Relaxed structures: V6O7F5

One point defect at a time was put into V6O7F5: O vacancy (site 1 of 3); V vacancy (next to 1 F and 5 O); C interstitial. The perfect cell has 36 atoms. Its lattice was held, and the atoms relaxed.

V6O7F5 (Amm2), spin-polarized, relaxed in PBEsol:
{"group": "Amm2", "cell": {"a": 8.721, "b": 6.33, "c": 6.835}, "sites": [["F", "2b", 0.5, 0, 0.2025], ["F", "4c", 0.1672, 0, 0.7967], ["F", "4c", 0.1686, 0, 0.2009], ["O", "2b", 0.5, 0, 0.8], ["O", "4d", 0, 0.2012, 0.4981], ["O", "8f", 0.3316, 0.2028, 0.5015], ["V", "2a", 0, 0, 0.0017], ["V", "2b", 0.5, 0, 0.5265], ["V", "4c", 0.168, 0, 0.4983], ["V", "4c", 0.3427, 0, 0.9876]]}

A neutral O vacancy (site 1 of 3) in V6O7F5 (Amm2), 36-atom cell, spin-polarized, relaxed in PBEsol:
{"group": "Pmm2", "cell": {"a": 6.33, "b": 8.721, "c": 6.835}, "sites": [["F", "1b", 0, 0.5, 0.1752], ["F", "1d", 0.5, 0.5, 0.7077], ["F", "2g", 0, 0.1634, 0.7975], ["F", "2g", 0, 0.172, 0.2028], ["F", "2h", 0.5, 0.1673, 0.6972], ["F", "2h", 0.5, 0.1734, 0.2965], ["O", "1d", 0.5, 0.5, 0.2979], ["O", "2e", 0.2025, 0, 0.4941], ["O", "2e", 0.2996, 0, 0.001], ["O", "4i", 0.1986, 0.3382, 0.52], ["O", "4i", 0.2945, 0.3343, 0.9891], ["V", "1a", 0, 0, 0.0078], ["V", "1b", 0, 0.5, 0.5693], ["V", "1c", 0.5, 0, 0.4964], ["V", "1d", 0.5, 0.5, 0.0246], ["V", "2g", 0, 0.1674, 0.497], ["V", "2g", 0, 0.3498, 0.968], ["V", "2h", 0.5, 0.1697, 0.9956], ["V", "2h", 0.5, 0.346, 0.4931]]}

A neutral V vacancy (next to 1 F and 5 O) in V6O7F5 (Amm2), 36-atom cell, spin-polarized, relaxed in PBEsol:
{"group": "Pmm2", "cell": {"a": 6.33, "b": 8.721, "c": 6.835}, "sites": [["F", "1b", 0, 0.5, 0.1955], ["F", "1d", 0.5, 0.5, 0.6959], ["F", "2g", 0, 0.1687, 0.1966], ["F", "2g", 0, 0.1718, 0.7987], ["F", "2h", 0.5, 0.1613, 0.2935], ["F", "2h", 0.5, 0.1633, 0.7082], ["O", "1b", 0, 0.5, 0.8044], ["O", "1d", 0.5, 0.5, 0.3068], ["O", "2e", 0.1955, 0, 0.4995], ["O", "2e", 0.2981, 0, 0.9984], ["O", "4i", 0.2199, 0.3013, 0.4967], ["O", "4i", 0.2981, 0.3326, 0.0049], ["V", "1a", 0, 0, 0.9994], ["V", "1c", 0.5, 0, 0.5042], ["V", "1d", 0.5, 0.5, 0.0312], ["V", "2g", 0, 0.1764, 0.4959], ["V", "2g", 0, 0.3537, 0.9852], ["V", "2h", 0.5, 0.1673, 0.0005], ["V", "2h", 0.5, 0.3391, 0.4885]]}

A neutral C interstitial in V6O7F5 (Amm2), 36-atom cell, spin-polarized, relaxed in PBEsol:
37
Lattice="0 6.3295 0 0 0 -6.8355 -8.7209 0 0" pbc="T T T"
V -4.376 3.121 -6.697
O -0.016 1.889 -6.142
F -7.238 6.24 -5.509
F -1.515 6.24 -5.509
F -4.376 6.319 -5.51
O -4.376 3.156 -4.857
F -7.217 3.289 -4.813
F -1.536 3.288 -4.813
V -7.265 0.008 -3.467
V -1.488 0.008 -3.467
O -0.016 1.291 -3.461
V -5.719 3.202 -3.53
V -3.034 3.202 -3.53
O -5.794 5.089 -3.469
O -2.96 5.089 -3.469
O -0.016 5.087 -3.492
O -5.854 1.316 -3.45
O -2.899 1.316 -3.449
V -0.016 3.193 -3.447
V -4.377 0.045 -3.282
F -7.205 3.297 -2.151
F -1.548 3.296 -2.151
F -4.377 3.137 -2.064
O -4.377 0.005 -1.418
F -7.241 6.16 -1.448
F -1.512 6.16 -1.448
C -0.016 1.852 -0.69
O -5.829 4.369 -0.092
O -2.924 4.369 -0.092
V -5.749 6.274 -0.137
V -3.004 6.274 -0.137
O -5.877 1.838 -0.036
O -2.876 1.838 -0.036
V -7.314 3.103 -0.049
V -1.438 3.103 -0.049
O -0.016 4.42 -0.042
V -0.016 6.291 -0.017
